Relaxed structures: Al3SbAs2

One point defect at a time was put into Al3SbAs2: Sb vacancy; As vacancy (site 1 of 2); H interstitial. The perfect cell has 24 atoms. Its lattice was held, and the atoms relaxed.

A neutral Sb vacancy in Al3SbAs2 (P3m1), 24-atom cell, spin-polarized, relaxed in PBEsol (Quantum ESPRESSO):
{"group": "P3m1", "cell": {"a": 8.253, "c": 10.129}, "sites": [["Al", "1a", 0, 0, 0.6206], ["Al", "1b", "1/3", "2/3", 0.008], ["Al", "1c", "2/3", "1/3", 0.3216], ["Al", "3d", 0.1663, 0.3327, 0.3353], ["Al", "3d", 0.2712, 0.1356, 0.0078], ["Al", "3d", 0.5041, 0.0083, 0.6635], ["As", "1b", "1/3", "2/3", 0.2576], ["As", "1c", "2/3", "1/3", 0.5702], ["As", "3d", 0.1696, 0.3392, 0.5834], ["As", "3d", 0.3276, 0.1638, 0.2535], ["Sb", "3d", 0.5062, 0.0125, 0.9257]]}

A neutral As vacancy (site 1 of 2) in Al3SbAs2 (P3m1), 24-atom cell, relaxed in PBEsol (Quantum ESPRESSO):
{"group": "P3m1", "cell": {"a": 8.253, "c": 10.129}, "sites": [["Al", "1a", 0, 0, 0.6357], ["Al", "1b", "1/3", "2/3", 0.12], ["Al", "1c", "2/3", "1/3", 0.3369], ["Al", "3d", 0.0083, 0.5042, 0.6562], ["Al", "3d", 0.1725, 0.345, 0.3128], ["Al", "3d", 0.3405, 0.1702, 0.0083], ["As", "1c", "2/3", "1/3", 0.5881], ["As", "3d", 0.1698, 0.3397, 0.5626], ["As", "3d", 0.3362, 0.1681, 0.2522], ["Sb", "1a", 0, 0, 0.9052], ["Sb", "3d", 0.0347, 0.5174, 0.9265]]}

A neutral H interstitial in Al3SbAs2 (P3m1), 24-atom cell, relaxed in PBEsol (Quantum ESPRESSO):
25
Lattice="4.1265 -7.1473 0 -8.253 0 0 0 0 -10.1287" pbc="T T T"
H -2.833 -6.389 -9.323
Sb -0.233 -4.885 -9.187
Sb -4.309 -4.574 -9.216
Sb -6.127 -1.424 -9.216
Sb -1.979 -1.129 -9.182
Al -4.186 -4.757 -6.554
Al -6.225 -1.226 -6.554
Al -0.048 -4.778 -6.534
Al -2.1 -1.198 -6.533
As -2.121 -5.975 -5.822
As 2.021 -5.968 -5.792
As -4.161 -2.389 -5.772
As -0.044 -2.392 -5.792
Al -2.09 -5.957 -3.349
Al 2.03 -5.976 -3.331
Al -4.154 -2.384 -3.312
Al -0.046 -2.38 -3.331
As 4.117 -7.138 -2.553
As -2.1 -3.578 -2.568
As 2.009 -3.591 -2.626
As -4.161 -0.008 -2.568
Al 1.769 -3.729 -0.213
Al -4.058 -7.093 -0.104
Al -2.161 -3.5 -0.114
Al -4.124 -0.099 -0.114
